Magnetic moments of LiMnCO4 (Pnma)

The starting structure is Materials Project mp-758472.

Method
VASP relaxed the atoms and the lattice in PBE+U, with PBE PAW potentials (Li_sv, C, O, Mn_pv), a 520 eV cutoff, Gaussian smearing of 0.05 eV, U = 3.9 eV on Mn d and 6×3×6 k-points along the computed cell's own vectors. r2SCAN was run once at that geometry, with no U, from the same starting spins. The spins are collinear and spin–orbit coupling is left out, so no moment has an orbital part. An atom's moment is the part within a sphere round it, so the atoms' moments needn't add up to the cell's. In a test, such moments on V to Ni lay typically 0.2 to 0.4 μB from measured ordered moments. In a test, a search of spin orders like the one below ended with antiparallel spins for three in four known antiferromagnets, and with parallel ones for seven in eight ferromagnets.

Computing times, on virtual CPUs of a shared Intel Xeon server
Method | k-points | Work | Runs | Total CPU time
PBE+U (VASP) | 6×3×6 | 1 cell of 28 atoms, relaxed | 6 | 6 h
r2SCAN (VASP) | 6×3×6 | 1 cell of 28 atoms, fixed geometry | 1 | 2.9 h
A total includes any relaxation, mostly from another method's geometry, and further runs for band edges, spin states, other properties or references, whose cells and meshes can differ.

The atoms moved far, or the cell changed much in shape, as it relaxed. So its bonds may not be those of the starting structure. The PBE+U formation energy is against the pure elements, each relaxed by the same method but with no U on Mn. It includes the fitted corrections of Wang et al. (2021) that the Materials Project uses: −0.687 eV for each O and −1.668 eV for each Mn. In a test on known compounds, such values lay typically 0.05 eV per atom from measured enthalpies, and over 0.18 in one case of ten. It doesn't show whether the crystal is stable against other compounds.

Structure
The crystal is orthorhombic (Pnma). Its 28-atom cell in extended XYZ format, in Å:
28
Lattice="3.6889 0 -0.4041 0 9.4884 0 -2.6563 0 9.8304" pbc="T T T"
Li 1.346 3.26 3.771
Li 0.018 1.484 8.686
Li 1.014 8.004 0.74
Li -0.314 6.228 5.656
C 1.291 6.13 3.269
C -0.037 8.103 8.184
C 1.069 1.385 1.242
C -0.259 3.359 6.158
O 1.232 4.975 2.723
O -0.097 9.257 7.638
O 1.129 0.231 1.788
O -0.199 4.513 6.703
O 1.477 0.788 4.967
O 2.806 3.957 0.052
O -1.773 5.532 9.374
O -0.445 8.701 4.459
O 1.21 7.217 2.528
O -0.118 7.016 7.443
O 1.151 2.473 1.983
O -0.178 2.271 6.898
O 1.431 6.289 4.545
O 0.103 7.943 9.46
O 0.93 1.545 -0.034
O -0.399 3.199 4.882
Mn 0.014 5.438 8.65
Mn -0.31 0.693 5.691
Mn 1.342 8.795 3.735
Mn 1.018 4.051 0.776

Spin moments in μB, in the same order of atoms:
PBE+U: 0.00 0.00 0.00 0.00 0.00 0.00 0.00 0.00 −0.04 −0.04 0.04 0.04 −0.01 −0.01 0.01 0.01 −0.03 −0.03 0.03 0.03 0.01 0.01 −0.01 −0.01 3.88 −3.88 3.88 −3.88
r2SCAN: 0.00 0.00 0.00 0.00 0.00 0.00 0.00 0.00 −0.05 −0.05 0.05 0.05 −0.02 −0.02 0.02 0.02 −0.02 −0.02 0.02 0.02 0.02 0.02 −0.02 −0.02 3.74 −3.74 3.74 −3.74

Results
Net spin moment of the 28-atom cell: PBE+U gives 0.00 μB, r2SCAN gives 0.00 μB
Formation energy: PBE+U gives −2.082 eV/atom
Volume: PBE+U gives 11.92 Å³ per atom

In PBE+U the state given has antiparallel spins that cancel, and a gap at the computed k-points. Its spins started with sizes of 5 μB on Mn. The crystal was first relaxed from a start with parallel spins, and two other patterns of signs were then tried at that geometry. The lower lay 20 meV per atom of Mn below the first state, so it was relaxed in its turn and is the one given. The first had parallel spins, with a net moment of 16.00 μB for this cell. An order that wasn't tried may lie lower. The relaxation kept the symmetry of the atoms and their starting spins. Any distortions of under 0.02 Å were then averaged out. The crystal started in the space group P21/c and ended in Pnma. That change may belong to this one state at 0 K, and need not be seen in a sample.